Relaxed structures: Cr2TiNbN4

In Cr2TiNbN4, every Nb atom was replaced by V or Ta. Each began in the structure of Cr2TiNbN4, and the atoms and the lattice relaxed within its symmetry.

Cr2TiNbN4 (Cm), spin-polarized, relaxed in r2SCAN:
{"group": "Cm", "cell": {"a": 19.744, "b": 3.011, "c": 5.169, "beta": 95.29}, "sites": [["Cr", "2a", 0.0034, 0.5, 0.491], ["Cr", "2a", 0.005, 0, 0.9969], ["Cr", "2a", 0.1242, 0.5, 0.8769], ["Cr", "2a", 0.1247, 0, 0.3793], ["N", "2a", 0.0642, 0, 0.6857], ["N", "2a", 0.065, 0.5, 0.1879], ["N", "2a", 0.1837, 0, 0.0613], ["N", "2a", 0.185, 0.5, 0.5607], ["N", "2a", 0.3028, 0.5, 0.9415], ["N", "2a", 0.308, 0, 0.4359], ["N", "2a", 0.4424, 0.5, 0.3136], ["N", "2a", 0.4473, 0, 0.8129], ["Nb", "2a", 0.3729, 0, 0.1047], ["Nb", "2a", 0.3733, 0.5, 0.6475], ["Ti", "2a", 0.2486, 0.5, 0.2491], ["Ti", "2a", 0.2495, 0, 0.7551]]}

Cr2TiVN4 (Cm), spin-polarized, relaxed in r2SCAN (doubtful):
{"group": "Cm", "cell": {"a": 19.341, "b": 2.967, "c": 5.098, "beta": 95.53}, "sites": [["Cr", "2a", 0.0002, 0, 0.0099], ["Cr", "2a", 0.0002, 0.5, 0.5098], ["Cr", "2a", 0.3759, 0, 0.1228], ["Cr", "2a", 0.3759, 0.5, 0.6229], ["N", "2a", 0.0606, 0, 0.6883], ["N", "2a", 0.0606, 0.5, 0.1883], ["N", "2a", 0.1882, 0.5, 0.5575], ["N", "2a", 0.1882, 0, 0.0574], ["N", "2a", 0.3135, 0.5, 0.939], ["N", "2a", 0.3135, 0, 0.439], ["N", "2a", 0.4366, 0, 0.8147], ["N", "2a", 0.4366, 0.5, 0.3146], ["Ti", "2a", 0.2481, 0, 0.7518], ["Ti", "2a", 0.2481, 0.5, 0.2518], ["V", "2a", 0.1269, 0.5, 0.866], ["V", "2a", 0.127, 0, 0.3661]]}

Cr2TiTaN4 (Cm), spin-polarized, relaxed in r2SCAN:
{"group": "Cm", "cell": {"a": 19.701, "b": 3.01, "c": 5.179, "beta": 95.26}, "sites": [["Cr", "2a", 0.0042, 0, 0.9932], ["Cr", "2a", 0.0054, 0.5, 0.4973], ["Cr", "2a", 0.1246, 0, 0.378], ["Cr", "2a", 0.1251, 0.5, 0.8803], ["N", "2a", 0.0633, 0.5, 0.1851], ["N", "2a", 0.0641, 0, 0.6871], ["N", "2a", 0.1836, 0.5, 0.5612], ["N", "2a", 0.185, 0, 0.0605], ["N", "2a", 0.3042, 0, 0.4424], ["N", "2a", 0.3102, 0.5, 0.9351], ["N", "2a", 0.4402, 0, 0.8136], ["N", "2a", 0.4456, 0.5, 0.3111], ["Ta", "2a", 0.373, 0.5, 0.6081], ["Ta", "2a", 0.373, 0, 0.1453], ["Ti", "2a", 0.2486, 0, 0.7468], ["Ti", "2a", 0.25, 0.5, 0.2548]]}

Cr2TiVN4 (Cm), held on the lattice of Cr2TiNbN4, spin-polarized, relaxed in PBEsol:
{"group": "Cm", "cell": {"a": 19.368, "b": 2.98, "c": 5.117, "beta": 95.27}, "sites": [["Cr", "2a", 0.0025, 0.5, 0.5215], ["Cr", "2a", 0.3747, 0.5, 0.6164], ["Cr", "2a", 0.3768, 0, 0.1271], ["Cr", "2a", 0.4987, 0.5, 0.0032], ["N", "2a", 0.0596, 0.5, 0.1844], ["N", "2a", 0.0626, 0, 0.6865], ["N", "2a", 0.1842, 0.5, 0.5596], ["N", "2a", 0.1878, 0, 0.0578], ["N", "2a", 0.3135, 0, 0.4374], ["N", "2a", 0.3147, 0.5, 0.9365], ["N", "2a", 0.4365, 0, 0.8107], ["N", "2a", 0.4382, 0.5, 0.3133], ["Ti", "2a", 0.2479, 0, 0.7499], ["Ti", "2a", 0.2483, 0.5, 0.2446], ["V", "2a", 0.1267, 0, 0.3527], ["V", "2a", 0.1272, 0.5, 0.8985]]}

Cr2TiVN4 (Cm), held on the lattice of Cr2TiNbN4, spin-polarized, relaxed in r2SCAN (doubtful):
{"group": "Cm", "cell": {"a": 19.741, "b": 3.011, "c": 5.168, "beta": 95.29}, "sites": [["Cr", "2a", 0.0029, 0.5, 0.5072], ["Cr", "2a", 0.3745, 0.5, 0.6214], ["Cr", "2a", 0.3778, 0, 0.1241], ["Cr", "2a", 0.4986, 0.5, 0.0047], ["N", "2a", 0.0607, 0.5, 0.1833], ["N", "2a", 0.0607, 0, 0.6883], ["N", "2a", 0.1871, 0.5, 0.5616], ["N", "2a", 0.1873, 0, 0.0621], ["N", "2a", 0.3132, 0, 0.4365], ["N", "2a", 0.3134, 0.5, 0.9385], ["N", "2a", 0.4365, 0, 0.8095], ["N", "2a", 0.437, 0.5, 0.3134], ["Ti", "2a", 0.2475, 0, 0.7481], ["Ti", "2a", 0.249, 0.5, 0.249], ["V", "2a", 0.1261, 0.5, 0.8753], ["V", "2a", 0.1276, 0, 0.377]]}
